Relaxed structures from a DFT study of Pb on Hf's site in HfO2 (Pca21)

They can include metastable forms and reference structures, such as a clean host or a free molecule. Learned potentials proposed many of the starting structures, and made any amorphous part.

A periodic cell (Hf63O128Pb, charge +2), relaxed in r2SCAN:
192
Lattice="0 10.0601 10.1175 0 10.0601 -10.1175 -10.4923 10.0601 0" pbc="T T T"
O -3.82 14.893 -8.854
O -6.455 15.275 -8.859
O -1.278 10.18 -8.793
O -9.071 19.907 -8.82
O -1.878 12.882 -8.331
O -7.166 17.943 -8.31
Hf -2.813 11.229 -7.572
Hf -5.417 13.918 -7.597
Hf -8.043 16.255 -7.587
Hf -0.17 8.837 -7.538
O -1.426 10.237 -6.305
O -4.039 14.906 -6.328
O -6.657 15.287 -6.333
O -9.288 19.945 -6.319
O -0.708 7.879 -5.752
O -3.336 12.236 -5.784
O -5.948 12.924 -5.812
O -0.721 12.91 -5.788
O -8.583 17.27 -5.782
O -3.333 17.271 -5.773
O -5.963 17.951 -5.772
O -8.585 22.303 -5.787
Hf -5.07 11.251 -5.076
Hf -7.694 13.918 -5.086
Hf -2.455 13.908 -5.056
Hf -10.313 16.258 -5.051
Hf -5.071 16.279 -5.077
Hf -2.462 8.879 -5.042
Hf -7.711 18.951 -5.046
Hf -10.331 21.291 -5.049
O -1.202 5.218 -3.799
O -3.839 9.876 -3.791
O -6.44 10.225 -3.827
O -1.219 10.25 -3.787
O -9.066 14.899 -3.783
O -3.853 14.894 -3.805
O -6.459 15.299 -3.812
O -1.226 15.266 -3.786
O -9.089 19.933 -3.792
O -3.827 19.929 -3.794
O -6.457 20.303 -3.794
O -9.084 24.965 -3.779
O -7.094 12.898 -3.353
O -4.542 12.242 -3.264
O -1.93 12.912 -3.252
O -9.797 22.297 -3.252
O -7.167 22.971 -3.25
O -1.921 7.883 -3.235
O -9.785 17.254 -3.231
O -4.541 17.257 -3.248
O -7.173 17.945 -3.244
O -1.902 17.938 -3.244
Hf -7.927 11.174 -2.666
Hf -0.141 3.867 -2.563
Hf -5.41 13.964 -2.629
Hf -2.786 6.185 -2.522
Hf -5.401 8.843 -2.535
Hf -0.177 8.893 -2.534
Hf -2.804 11.231 -2.531
Hf -0.182 13.909 -2.511
Hf -8.045 16.277 -2.517
Hf -2.797 16.259 -2.54
Hf -5.427 18.946 -2.525
Hf -8.05 21.297 -2.521
O -1.397 5.193 -1.264
O -3.997 9.813 -1.264
O -6.607 10.176 -1.306
O -1.422 10.257 -1.26
O -4.078 14.857 -1.269
O -6.636 15.247 -1.264
O -1.441 15.275 -1.26
O -9.293 19.923 -1.262
O -4.068 19.927 -1.261
O -1.496 20.235 -1.281
O -6.677 20.304 -1.268
O -9.303 24.974 -1.255
O -9.267 14.878 -1.218
O -7.7 12.379 -0.849
O -6.236 12.721 -0.774
O -0.612 2.925 -0.724
O -3.311 7.172 -0.705
O -5.937 7.864 -0.71
O -0.701 7.891 -0.722
O -3.472 12.26 -0.737
O -0.759 12.897 -0.724
O -8.566 17.236 -0.693
O -3.329 17.232 -0.737
O -5.962 17.939 -0.719
O -0.693 17.966 -0.7
O -8.6 22.302 -0.727
O -3.29 22.286 -0.715
O -5.954 22.973 -0.721
O -8.594 27.367 -0.739
Hf -2.457 3.861 0.017
Hf -5.069 6.184 0.004
Hf -7.673 8.871 0.01
Hf -2.43 8.86 -0.001
Hf -5.017 11.081 0.035
Hf -2.469 13.911 0.009
Hf -10.341 16.29 0.022
Hf -5.055 16.278 -0.007
Hf -2.495 18.904 0.019
Hf -7.706 18.956 0.006
Hf -10.328 21.29 0.006
Hf -5.077 21.296 0.001
Hf -7.702 23.973 0.004
Hf -10.334 26.322 0.011
Pb -10.43 11.202 0.077
Hf -7.729 14.171 0.16
O -1.215 5.221 1.278
O -3.839 9.845 1.264
O -6.461 10.243 1.272
O -1.222 10.251 1.27
O -3.846 14.897 1.265
O -9.107 14.998 1.339
O -6.446 15.326 1.281
O -1.219 15.263 1.258
O -9.083 19.945 1.262
O -3.846 19.927 1.27
O -6.456 20.313 1.254
O -9.08 24.963 1.263
O -4.548 7.188 1.827
O -1.92 7.887 1.812
O -4.552 12.22 1.786
O -9.683 12.334 1.781
O -1.931 12.913 1.812
O -7.153 12.965 1.828
O -9.797 17.304 1.822
O -4.532 17.274 1.786
O -1.917 17.918 1.819
O -7.173 17.973 1.83
O -9.793 22.298 1.81
O -4.529 22.298 1.803
O -7.167 22.979 1.807
O -9.792 27.303 1.821
Hf -2.801 6.211 2.537
Hf -0.183 8.909 2.544
Hf -2.797 11.236 2.546
Hf -0.175 13.914 2.532
Hf -2.804 16.25 2.542
Hf -5.416 18.953 2.525
Hf -8.044 21.297 2.528
Hf -0.194 3.886 2.569
Hf -5.425 8.861 2.56
Hf -8.012 11.247 2.558
Hf -5.408 13.896 2.562
Hf -8.054 16.34 2.614
O -1.429 5.218 3.805
O -4.04 9.873 3.792
O -6.662 10.243 3.801
O -1.417 10.261 3.809
O -9.306 14.919 3.828
O -4.037 14.899 3.802
O -6.668 15.273 3.8
O -1.414 15.272 3.793
O -9.287 19.94 3.795
O -4.046 19.935 3.797
O -6.658 20.31 3.782
O -9.283 24.958 3.794
O -0.712 7.889 4.345
O -3.334 12.239 4.333
O -5.955 12.906 4.343
O -3.336 17.262 4.338
O -5.961 17.928 4.323
O -8.571 22.284 4.35
O -0.694 12.915 4.352
O -8.597 17.272 4.374
Hf -7.683 18.941 5.041
Hf -2.445 8.889 5.068
Hf -5.074 11.227 5.072
Hf -7.706 13.922 5.074
Hf -2.443 13.911 5.068
Hf -10.347 16.269 5.094
Hf -5.073 16.252 5.066
Hf -10.315 21.295 5.076
O -1.188 10.242 6.336
O -3.822 14.885 6.325
O -6.455 15.272 6.325
O -9.066 19.896 6.31
O -4.535 12.231 6.871
O -1.874 12.899 6.867
O -4.527 17.234 6.871
O -9.798 17.261 6.888
O -7.151 17.938 6.858
O -9.703 22.292 6.923
Hf -0.176 8.88 7.607
Hf -2.804 11.233 7.585
Hf -5.424 13.912 7.592
Hf -8.046 16.263 7.594
O -9.213 20.103 8.83
O -4.036 14.886 8.854
O -6.672 15.274 8.852

A periodic cell (Hf63O128Pb, charge -2), relaxed in r2SCAN:
192
Lattice="0 10.0601 10.1175 0 10.0601 -10.1175 -10.4923 10.0601 0" pbc="T T T"
O -6.455 15.272 -8.857
O -3.854 14.923 -8.835
O -1.389 10.107 -8.718
O -8.995 19.816 -8.714
O -1.893 12.899 -8.329
O -7.122 17.905 -8.292
Hf -0.168 8.88 -7.565
Hf -2.801 11.21 -7.59
Hf -5.414 13.921 -7.589
Hf -8.04 16.262 -7.585
O -1.405 10.275 -6.265
O -4.04 14.905 -6.316
O -6.658 15.275 -6.324
O -9.287 19.915 -6.254
O -0.711 7.889 -5.758
O -3.321 12.234 -5.762
O -5.939 12.914 -5.796
O -8.567 17.261 -5.768
O -3.333 17.27 -5.774
O -5.953 17.948 -5.757
O -0.704 12.962 -5.694
O -8.505 22.239 -5.611
Hf -5.067 11.241 -5.053
Hf -7.682 13.911 -5.056
Hf -10.312 16.267 -5.065
Hf -2.444 8.895 -5.044
Hf -2.456 13.915 -5.034
Hf -5.074 16.27 -5.049
Hf -7.707 18.95 -5.036
Hf -10.314 21.309 -5.04
O -1.222 5.236 -3.822
O -3.825 9.883 -3.794
O -6.442 10.235 -3.801
O -1.2 10.259 -3.768
O -9.057 14.927 -3.815
O -3.832 14.912 -3.788
O -6.448 15.288 -3.793
O -1.205 15.275 -3.785
O -9.081 19.929 -3.758
O -3.833 19.927 -3.791
O -6.457 20.319 -3.783
O -9.074 24.971 -3.775
O -7.113 12.903 -3.304
O -9.797 17.271 -3.25
O -1.901 17.909 -3.292
O -1.921 7.914 -3.23
O -4.528 12.236 -3.245
O -1.931 12.933 -3.213
O -4.545 17.269 -3.24
O -7.175 17.96 -3.232
O -9.804 22.29 -3.195
O -7.167 23.005 -3.202
Hf -0.181 3.89 -2.565
Hf -2.811 6.235 -2.54
Hf -5.415 8.903 -2.517
Hf -0.165 8.898 -2.51
Hf -8.03 11.224 -2.535
Hf -2.786 11.235 -2.517
Hf -5.41 13.916 -2.526
Hf -0.173 13.924 -2.512
Hf -8.049 16.269 -2.525
Hf -2.792 16.264 -2.527
Hf -5.431 18.95 -2.515
Hf -8.049 21.306 -2.518
O -1.594 20.115 -1.37
O -1.43 5.407 -1.281
O -4.018 9.877 -1.266
O -6.591 10.299 -1.26
O -1.409 10.267 -1.255
O -4.026 14.903 -1.267
O -9.287 14.958 -1.293
O -6.651 15.297 -1.272
O -1.416 15.281 -1.262
O -9.289 19.948 -1.255
O -4.121 19.957 -1.257
O -6.694 20.308 -1.258
O -9.286 24.952 -1.254
O -8.404 12.351 -0.876
O -0.8 3.153 -0.828
O -3.356 7.237 -0.72
O -5.959 7.896 -0.731
O -0.688 7.941 -0.677
O -3.305 12.223 -0.705
O -0.7 12.927 -0.701
O -5.867 12.976 -0.689
O -8.587 17.281 -0.72
O -3.344 17.252 -0.73
O -5.961 17.946 -0.704
O -0.687 17.93 -0.692
O -8.569 22.294 -0.696
O -3.321 22.293 -0.71
O -5.946 22.989 -0.712
O -8.541 27.26 -0.646
Hf -2.465 3.912 -0.018
Hf -5.084 6.225 0.013
Hf -7.701 8.907 0.002
Hf -2.449 8.899 0.006
Hf -5.069 11.245 0.006
Pb -10.393 11.332 0.034
Hf -7.677 13.939 -0.003
Hf -2.448 13.916 0.005
Hf -10.343 16.266 -0.009
Hf -5.074 16.259 0.002
Hf -2.487 18.916 0.039
Hf -7.71 18.95 0.006
Hf -10.323 21.299 0.007
Hf -5.091 21.3 0.012
Hf -7.695 23.984 0.005
Hf -10.316 26.32 0.03
O -1.242 5.245 1.266
O -3.827 9.878 1.266
O -6.434 10.238 1.268
O -1.209 10.258 1.269
O -9.101 14.887 1.26
O -3.842 14.891 1.262
O -1.205 15.238 1.261
O -6.457 15.297 1.277
O -9.089 19.928 1.26
O -3.908 19.909 1.263
O -6.482 20.316 1.269
O -9.071 24.939 1.275
O -4.531 7.215 1.81
O -1.927 7.899 1.82
O -4.539 12.23 1.834
O -7.154 12.901 1.797
O -1.923 12.909 1.818
O -9.793 17.255 1.822
O -4.548 17.258 1.813
O -1.896 17.838 1.808
O -7.179 17.947 1.82
O -9.789 22.286 1.816
O -4.534 22.295 1.815
O -7.158 22.975 1.808
O -9.798 27.283 1.855
O -9.732 12.258 2.195
Hf -2.801 6.212 2.539
Hf -5.423 8.884 2.539
Hf -0.175 8.886 2.525
Hf -2.798 11.229 2.537
Hf -5.436 13.906 2.533
Hf -0.17 13.909 2.536
Hf -2.804 16.236 2.542
Hf -8.058 16.256 2.536
Hf -5.435 18.944 2.527
Hf -8.046 21.292 2.528
Hf -0.2 3.875 2.579
Hf -8.039 11.217 2.586
O -1.428 5.23 3.811
O -4.037 9.87 3.798
O -6.647 10.233 3.815
O -1.414 10.243 3.789
O -9.283 14.907 3.817
O -4.054 14.892 3.8
O -6.669 15.275 3.798
O -1.416 15.272 3.786
O -9.285 19.936 3.768
O -4.037 19.928 3.795
O -6.661 20.31 3.794
O -9.289 24.958 3.795
O -0.698 7.885 4.331
O -3.332 12.225 4.347
O -5.95 12.917 4.347
O -0.711 12.919 4.335
O -8.577 17.265 4.347
O -5.953 17.944 4.336
O -8.57 22.301 4.323
O -3.326 17.259 4.354
Hf -2.437 8.885 5.069
Hf -5.075 11.229 5.063
Hf -7.695 13.92 5.093
Hf -2.458 13.911 5.059
Hf -10.32 16.275 5.087
Hf -5.08 16.266 5.06
Hf -7.7 18.95 5.063
Hf -10.317 21.292 5.056
O -1.199 10.252 6.308
O -3.838 14.906 6.324
O -6.45 15.285 6.329
O -9.086 19.958 6.262
O -1.931 12.911 6.833
O -9.783 22.315 6.849
O -4.562 12.237 6.866
O -9.785 17.262 6.89
O -4.556 17.282 6.859
O -7.168 17.95 6.87
Hf -0.171 8.895 7.625
Hf -2.817 11.232 7.591
Hf -5.417 13.925 7.598
Hf -8.044 16.28 7.622
O -9.089 19.743 8.735
O -4.038 14.923 8.856
O -6.65 15.282 8.854

A periodic cell (Hf63O128Pb, charge -1, atomic moments summing to 0.9 μB), relaxed in r2SCAN:
192
Lattice="0 10.0601 10.1175 0 10.0601 -10.1175 -10.4923 10.0601 0" pbc="T T T"
O -6.455 15.274 -8.854
O -1.321 10.16 -8.776
O -3.849 14.916 -8.84
O -9.022 19.858 -8.757
O -1.904 12.907 -8.322
O -7.14 17.921 -8.298
Hf -0.166 8.874 -7.566
Hf -2.802 11.222 -7.588
Hf -5.419 13.916 -7.585
Hf -8.041 16.262 -7.583
O -1.411 10.26 -6.293
O -4.044 14.905 -6.318
O -6.66 15.274 -6.324
O -9.285 19.92 -6.276
O -0.708 7.887 -5.761
O -3.325 12.235 -5.769
O -5.946 12.914 -5.786
O -8.571 17.261 -5.771
O -3.336 17.269 -5.777
O -5.955 17.947 -5.765
O -0.705 12.945 -5.726
O -8.529 22.26 -5.674
Hf -5.07 11.236 -5.056
Hf -7.69 13.912 -5.055
Hf -10.314 16.264 -5.062
Hf -2.448 8.891 -5.049
Hf -2.455 13.914 -5.042
Hf -5.077 16.269 -5.048
Hf -7.705 18.947 -5.04
Hf -10.316 21.303 -5.048
O -1.215 5.231 -3.812
O -3.827 9.879 -3.794
O -6.447 10.24 -3.799
O -1.202 10.254 -3.78
O -9.068 14.914 -3.806
O -3.833 14.906 -3.791
O -6.452 15.282 -3.793
O -1.205 15.273 -3.787
O -9.08 19.932 -3.77
O -3.833 19.927 -3.793
O -6.457 20.314 -3.787
O -9.075 24.97 -3.781
O -7.134 12.908 -3.279
O -1.907 17.918 -3.28
O -1.921 7.902 -3.237
O -4.533 12.234 -3.248
O -1.927 12.925 -3.227
O -9.793 17.267 -3.25
O -4.546 17.265 -3.241
O -7.173 17.954 -3.237
O -9.798 22.291 -3.218
O -7.169 22.993 -3.219
Hf -0.174 3.881 -2.559
Hf -2.806 6.221 -2.533
Hf -5.415 8.895 -2.522
Hf -0.167 8.891 -2.518
Hf -8.034 11.222 -2.537
Hf -2.79 11.233 -2.519
Hf -5.415 13.915 -2.523
Hf -0.174 13.919 -2.515
Hf -8.048 16.267 -2.523
Hf -2.795 16.262 -2.529
Hf -5.429 18.948 -2.518
Hf -8.047 21.298 -2.519
O -1.429 5.31 -1.277
O -4.025 9.872 -1.266
O -6.612 10.276 -1.264
O -1.412 10.255 -1.261
O -9.287 14.94 -1.285
O -4.031 14.9 -1.266
O -6.655 15.291 -1.269
O -1.419 15.276 -1.264
O -9.293 19.942 -1.257
O -4.098 19.947 -1.259
O -1.546 20.173 -1.342
O -6.686 20.307 -1.259
O -9.288 24.956 -1.259
O -0.756 3.061 -0.773
O -8.456 12.304 -0.812
O -3.343 7.22 -0.718
O -5.956 7.89 -0.728
O -0.701 7.911 -0.7
O -3.315 12.225 -0.711
O -0.704 12.92 -0.708
O -5.899 12.953 -0.7
O -8.585 17.274 -0.719
O -3.342 17.252 -0.729
O -5.959 17.945 -0.708
O -0.699 17.93 -0.703
O -8.575 22.294 -0.706
O -3.323 22.294 -0.716
O -5.951 22.982 -0.716
O -8.552 27.278 -0.668
Hf -2.474 3.892 -0.004
Hf -5.083 6.216 0.008
Hf -7.696 8.899 0.001
Hf -2.451 8.893 0.007
Hf -5.072 11.24 0.005
Pb -10.361 11.31 0.04
Hf -7.678 13.94 0.004
Hf -2.451 13.915 0.007
Hf -10.334 16.263 -0.004
Hf -5.077 16.26 0.003
Hf -7.707 18.946 0.006
Hf -2.48 18.921 0.019
Hf -10.324 21.296 0.009
Hf -5.086 21.296 0.008
Hf -7.696 23.978 0.007
Hf -10.32 26.323 0.02
O -1.235 5.24 1.266
O -3.828 9.876 1.264
O -6.439 10.241 1.269
O -1.208 10.252 1.265
O -9.092 14.895 1.261
O -3.836 14.896 1.263
O -6.455 15.29 1.274
O -1.207 15.256 1.263
O -9.083 19.931 1.262
O -3.875 19.918 1.266
O -6.47 20.311 1.267
O -9.074 24.948 1.27
O -4.537 7.21 1.81
O -1.925 7.896 1.818
O -4.538 12.232 1.825
O -7.153 12.91 1.804
O -1.919 12.912 1.816
O -9.792 17.259 1.815
O -4.543 17.262 1.809
O -7.173 17.949 1.819
O -1.909 17.892 1.817
O -9.788 22.289 1.816
O -4.536 22.297 1.812
O -7.161 22.974 1.81
O -9.796 27.294 1.842
O -9.745 12.258 2.069
Hf -2.801 6.213 2.538
Hf -5.422 8.884 2.537
Hf -0.174 8.886 2.528
Hf -2.798 11.231 2.536
Hf -5.426 13.911 2.535
Hf -0.172 13.912 2.537
Hf -2.802 16.249 2.54
Hf -8.051 16.263 2.536
Hf -5.427 18.944 2.531
Hf -8.045 21.292 2.533
Hf -0.198 3.882 2.567
Hf -8.028 11.227 2.575
O -1.427 5.227 3.807
O -4.038 9.871 3.795
O -6.651 10.237 3.812
O -1.415 10.243 3.787
O -9.286 14.909 3.81
O -4.047 14.897 3.799
O -6.668 15.276 3.797
O -1.417 15.274 3.789
O -9.287 19.935 3.778
O -4.039 19.931 3.794
O -6.663 20.308 3.794
O -9.288 24.959 3.793
O -0.703 7.885 4.334
O -3.33 12.228 4.345
O -5.95 12.915 4.343
O -0.708 12.919 4.339
O -8.578 17.266 4.345
O -3.327 17.262 4.349
O -5.952 17.944 4.34
O -8.573 22.297 4.333
Hf -2.444 8.887 5.067
Hf -5.073 11.23 5.065
Hf -7.693 13.92 5.084
Hf -2.455 13.912 5.063
Hf -10.321 16.274 5.08
Hf -5.077 16.265 5.062
Hf -7.698 18.947 5.06
Hf -10.32 21.293 5.061
O -1.202 10.248 6.309
O -3.834 14.905 6.326
O -6.451 15.282 6.328
O -9.082 19.949 6.281
O -4.557 12.236 6.867
O -1.923 12.914 6.851
O -9.786 17.261 6.885
O -4.549 17.273 6.864
O -7.168 17.952 6.872
O -9.784 22.304 6.864
Hf -0.177 8.892 7.611
Hf -2.812 11.231 7.586
Hf -5.42 13.921 7.595
Hf -8.041 16.276 7.613
O -9.154 19.803 8.777
O -4.045 14.914 8.858
O -6.659 15.277 8.855

A periodic cell (Hf31O64Pb, charge +2), relaxed in HSE06:
96
Lattice="10.4923 0 0 5.2462 -10.0601 0 5.2462 0 -10.1175" pbc="T T T"
Hf 15.958 -9.017 -10.071
Hf 18.499 -6.188 -10.087
Hf 10.617 -3.837 -10.086
Hf 15.931 -3.819 -10.103
Hf 8.045 -1.154 -10.091
Hf 13.26 -1.223 -10.089
Pb 10.533 -8.905 -10.035
Hf 13.249 -5.932 -9.944
O 19.697 -9.909 -8.789
O 14.498 -9.847 -8.834
O 17.14 -5.203 -8.837
O 11.858 -5.116 -8.767
O 9.248 -4.829 -8.834
O 14.531 -4.774 -8.819
O 6.643 -0.19 -8.812
O 11.873 -0.193 -8.83
O 11.298 -7.772 -8.377
O 16.436 -7.874 -8.327
O 8.592 -7.217 -8.327
O 13.828 -7.123 -8.264
O 5.951 -2.853 -8.291
O 11.174 -2.819 -8.274
O 8.563 -2.145 -8.296
O 13.807 -2.147 -8.254
Hf 12.967 -8.853 -7.562
Hf 10.3 -6.161 -7.555
Hf 7.688 -3.83 -7.559
Hf 18.169 -8.869 -7.545
Hf 15.577 -6.195 -7.544
Hf 12.924 -3.784 -7.491
Hf 5.083 -1.186 -7.534
Hf 10.297 -1.16 -7.538
O 9.08 -9.855 -6.303
O 14.324 -9.841 -6.291
O 6.46 -5.196 -6.302
O 11.688 -5.191 -6.28
O 9.077 -4.815 -6.308
O 14.326 -4.825 -6.3
O 6.461 -0.155 -6.306
O 11.694 -0.165 -6.3
O 7.144 -7.876 -5.763
O 12.393 -7.859 -5.787
O 9.771 -7.189 -5.816
O 7.147 -2.834 -5.756
O 9.766 -2.144 -5.751
O 15.037 -7.179 -5.744
O 12.384 -2.838 -5.728
O 4.531 -2.165 -5.75
Hf 10.66 -8.857 -5.059
Hf 8.028 -6.187 -5.062
Hf 13.283 -1.159 -5.053
Hf 15.894 -8.872 -5.017
Hf 13.279 -6.185 -5.046
Hf 5.411 -3.853 -5.034
Hf 10.638 -3.823 -5.034
Hf 8.025 -1.151 -5.029
O 9.279 -9.877 -3.808
O 14.521 -9.859 -3.763
O 6.65 -5.221 -3.768
O 11.879 -5.208 -3.772
O 9.257 -4.814 -3.788
O 14.503 -4.823 -3.781
O 6.636 -0.172 -3.776
O 11.892 -0.211 -3.783
O 11.193 -7.863 -3.251
O 8.643 -7.204 -3.336
O 6.02 -7.879 -3.183
O 13.835 -7.203 -3.245
O 5.959 -2.883 -3.21
O 11.177 -2.857 -3.207
O 3.329 -2.163 -3.24
O 8.573 -2.155 -3.21
Hf 7.799 -8.922 -2.647
Hf 10.333 -6.14 -2.602
Hf 12.922 -8.873 -2.525
Hf 5.079 -6.184 -2.547
Hf 7.695 -3.853 -2.51
Hf 12.943 -3.838 -2.518
Hf 5.079 -1.191 -2.525
Hf 10.309 -1.155 -2.502
O 6.51 -10.039 -1.261
O 9.122 -9.926 -1.288
O 14.246 -9.905 -1.258
O 6.459 -5.257 -1.206
O 11.672 -5.232 -1.239
O 3.818 -4.852 -1.248
O 9.115 -4.85 -1.244
O 6.474 -0.243 -1.242
O 8.065 -7.728 -0.826
O 9.488 -7.381 -0.76
O 12.285 -7.849 -0.731
O 4.564 -7.158 -0.727
O 7.182 -2.93 -0.666
O 1.906 -2.815 -0.728
O 4.541 -2.169 -0.698
O 9.805 -2.123 -0.677

A periodic cell (Hf31O64Pb), relaxed in HSE06:
96
Lattice="10.4923 0 0 5.2462 -10.0601 0 5.2462 0 -10.1175" pbc="T T T"
Pb 10.661 -8.855 -10.078
Hf 15.908 -8.888 -10.115
Hf 13.297 -6.185 -10.11
Hf 18.513 -6.197 -10.107
Hf 15.909 -3.854 -10.113
Hf 8.052 -1.178 -10.115
O 19.753 -9.888 -8.85
O 11.893 -5.224 -8.853
O 9.264 -4.83 -8.851
O 14.519 -4.835 -8.85
O 11.9 -0.19 -8.851
O 14.531 -9.873 -8.85
O 17.139 -5.221 -8.845
O 6.673 -0.211 -8.82
O 16.446 -7.888 -8.303
O 8.579 -7.2 -8.306
O 13.827 -7.2 -8.306
O 5.947 -2.87 -8.296
O 11.199 -2.865 -8.311
O 8.576 -2.167 -8.298
O 13.82 -2.166 -8.297
O 11.215 -7.883 -8.189
Hf 12.969 -8.888 -7.561
Hf 18.187 -8.883 -7.584
Hf 10.31 -6.183 -7.57
Hf 15.568 -6.199 -7.582
Hf 7.698 -3.855 -7.583
Hf 12.942 -3.856 -7.581
Hf 5.085 -1.184 -7.57
Hf 10.328 -1.178 -7.585
O 9.088 -9.869 -6.326
O 14.342 -9.877 -6.318
O 6.464 -5.221 -6.32
O 11.708 -5.217 -6.317
O 9.083 -4.836 -6.317
O 14.332 -4.839 -6.323
O 6.47 -0.198 -6.309
O 11.711 -0.189 -6.325
O 7.169 -7.893 -5.773
O 9.791 -7.188 -5.759
O 15.038 -7.199 -5.777
O 7.165 -2.863 -5.775
O 12.411 -2.86 -5.774
O 4.544 -2.168 -5.77
O 9.791 -2.172 -5.775
O 12.433 -7.906 -5.74
Hf 10.666 -8.886 -5.059
Hf 15.911 -8.89 -5.053
Hf 5.419 -3.858 -5.056
Hf 8.042 -1.176 -5.051
Hf 13.287 -1.171 -5.058
Hf 8.043 -6.206 -5.049
Hf 13.289 -6.201 -5.048
Hf 10.665 -3.854 -5.045
O 9.277 -9.87 -3.798
O 14.524 -9.871 -3.801
O 6.653 -5.221 -3.796
O 11.903 -5.219 -3.788
O 9.277 -4.841 -3.791
O 14.526 -4.838 -3.797
O 6.653 -0.194 -3.789
O 11.899 -0.192 -3.8
O 8.575 -2.177 -3.253
O 5.952 -7.892 -3.248
O 11.189 -7.894 -3.243
O 8.573 -7.197 -3.243
O 13.825 -7.198 -3.246
O 5.95 -2.864 -3.248
O 11.195 -2.865 -3.238
O 3.323 -2.167 -3.244
Hf 7.703 -8.895 -2.538
Hf 12.939 -8.887 -2.53
Hf 5.085 -6.196 -2.542
Hf 10.322 -6.204 -2.525
Hf 7.696 -3.861 -2.529
Hf 12.947 -3.856 -2.521
Hf 5.076 -1.173 -2.529
Hf 10.314 -1.172 -2.525
O 9.089 -9.87 -1.266
O 14.275 -9.922 -1.298
O 6.465 -5.215 -1.271
O 11.707 -5.221 -1.26
O 3.838 -4.844 -1.267
O 9.087 -4.835 -1.264
O 1.241 -0.218 -1.277
O 6.442 -0.192 -1.261
O 7.204 -7.874 -0.737
O 12.416 -7.895 -0.714
O 9.796 -7.191 -0.713
O 4.533 -7.144 -0.72
O 1.925 -2.873 -0.703
O 7.16 -2.87 -0.723
O 4.542 -2.174 -0.72
O 9.788 -2.175 -0.714
Hf 5.41 -3.868 -0.002
Hf 8.023 -1.186 -0.002

A periodic cell (Hf31O64Pb, charge -1, net moment 1 μB), relaxed in HSE06:
96
Lattice="10.4923 0 0 5.2462 -10.0601 0 5.2462 0 -10.1175" pbc="T T T"
Hf 15.896 -8.878 -10.111
Pb 10.623 -8.81 -10.072
Hf 13.298 -6.18 -10.116
Hf 15.904 -3.849 -10.101
Hf 13.254 -1.188 -10.104
O 11.876 -5.235 -8.856
O 9.247 -4.823 -8.853
O 11.859 -0.202 -8.854
O 14.516 -9.866 -8.849
O 19.663 -9.941 -8.785
O 17.126 -5.221 -8.835
O 14.514 -4.841 -8.845
O 6.69 -0.254 -8.766
O 16.443 -7.893 -8.289
O 8.584 -7.207 -8.316
O 13.823 -7.205 -8.308
O 5.933 -2.879 -8.276
O 11.191 -2.872 -8.3
O 8.579 -2.178 -8.289
O 13.817 -2.21 -8.293
O 11.224 -7.878 -8.061
Hf 12.953 -8.896 -7.551
Hf 18.178 -8.896 -7.588
Hf 10.295 -6.18 -7.558
Hf 15.561 -6.204 -7.582
Hf 7.688 -3.851 -7.581
Hf 12.931 -3.869 -7.58
Hf 5.075 -1.174 -7.569
Hf 10.311 -1.178 -7.594
O 9.087 -9.854 -6.296
O 14.343 -9.879 -6.314
O 6.454 -5.221 -6.316
O 11.703 -5.222 -6.305
O 9.074 -4.831 -6.313
O 14.326 -4.84 -6.323
O 6.458 -0.201 -6.281
O 11.712 -0.194 -6.335
O 7.169 -7.891 -5.769
O 15.035 -7.191 -5.772
O 7.162 -2.859 -5.768
O 12.409 -2.864 -5.762
O 4.535 -2.163 -5.762
O 9.789 -2.168 -5.771
O 12.452 -7.929 -5.679
O 9.79 -7.171 -5.735
Hf 15.91 -8.888 -5.059
Hf 5.415 -3.851 -5.059
Hf 13.281 -1.165 -5.051
Hf 10.661 -8.879 -5.049
Hf 8.035 -6.206 -5.043
Hf 13.285 -6.202 -5.039
Hf 10.655 -3.847 -5.04
Hf 8.039 -1.171 -5.043
O 9.274 -9.869 -3.785
O 14.523 -9.858 -3.803
O 6.654 -5.202 -3.799
O 11.895 -5.214 -3.783
O 9.272 -4.835 -3.789
O 14.514 -4.825 -3.803
O 6.647 -0.196 -3.774
O 11.886 -0.173 -3.827
O 5.942 -7.878 -3.25
O 8.573 -2.179 -3.264
O 11.176 -7.894 -3.221
O 8.577 -7.193 -3.25
O 13.813 -7.184 -3.234
O 5.937 -2.855 -3.246
O 11.181 -2.856 -3.233
O 3.312 -2.152 -3.234
Hf 7.694 -8.895 -2.527
Hf 12.93 -8.887 -2.528
Hf 5.076 -6.177 -2.548
Hf 10.316 -6.197 -2.523
Hf 7.692 -3.849 -2.528
Hf 12.931 -3.835 -2.517
Hf 5.073 -1.16 -2.514
Hf 10.312 -1.156 -2.504
O 14.213 -9.986 -1.333
O 9.105 -9.837 -1.258
O 6.461 -5.191 -1.277
O 11.708 -5.215 -1.261
O 3.833 -4.76 -1.276
O 9.085 -4.822 -1.266
O 1.321 -0.298 -1.331
O 6.422 -0.175 -1.252
O 7.263 -7.83 -0.785
O 12.434 -7.9 -0.697
O 9.832 -7.155 -0.695
O 4.507 -7.008 -0.748
O 1.923 -2.887 -0.672
O 7.146 -2.862 -0.724
O 9.788 -2.174 -0.698
O 4.54 -2.146 -0.701
Hf 13.262 -6.17 -0.002
Hf 5.396 -3.858 -0.003
Hf 2.784 -1.154 0.001
